Computed properties of W2CGe (R-3m)

W2CGe was built from Mo2CSi (R-3m; itself made from TaC by substitution) by replacing Mo by W, then replacing Si by Ge.

Our DFT code relaxed the cell in r2SCAN, with our DFT code's soft PAW datasets, plane waves to 500 eV, Gaussian smearing of 0.1 eV. A copy was also relaxed with PBEsol (VASP) and the machine-learned potential PET-OMAD-S.

Computing times, on virtual CPUs of a shared Intel Xeon (Granite Rapids) server
Method | k-points | One run
r2SCAN (our DFT code) | 14×14×14 | 2.4 min on 1 CPU
r2SCAN (VASP) | 14×14×14 | not given
PBEsol (VASP) | 14×14×14 | not given
PET-OMAD-S | n/a | under 1 s on 1 CPU
One run is the wall time to compute the 4-atom cell from scratch, at fixed geometry with those k-points, plus any analysis of its bands, orbitals and charges, which differs between methods.

A machine-learned potential finds that this structure, once disturbed, distorts and gains at least 56 meV per atom. The density of states is a broadened average over interpolated bands, and can be 20% or more from the value at the Fermi level itself. The formation energy's elemental references include diamond-cubic C. The Fermi velocity is from interpolated bands, which at times puts it 10 to 20% too low.

The crystal is trigonal (R-3m). Its primitive cell in fractional coordinates:
a, b, c = 3.109, 3.109, 6.678 Å; α, β, γ = 90°, 103.46°, 120°
C 0 0 0
Ge 0 0.5 0.5
W 0.5509 0.2754 0.8263
W 0.4491 0.7246 0.1737

Property | r2SCAN | PBEsol | PET-OMAD-S
Formation energy (eV/atom) | 0.217 | 0.118 | 0.110
Volume per atom (Å³) | 13.46 | 13.31 | 12.99
Density of states at E_F (states/eV per atom) | 0.54 | 0.66 | n/a
Mean Fermi velocity (10⁵ m/s) | 4.6 | 4.2 | n/a

It has no band gap in r2SCAN, and the states at the Fermi level are mainly W d.

At 0 K, PET-OMAD-S finds it unstable against strain. In r2SCAN it is unstable against its elements.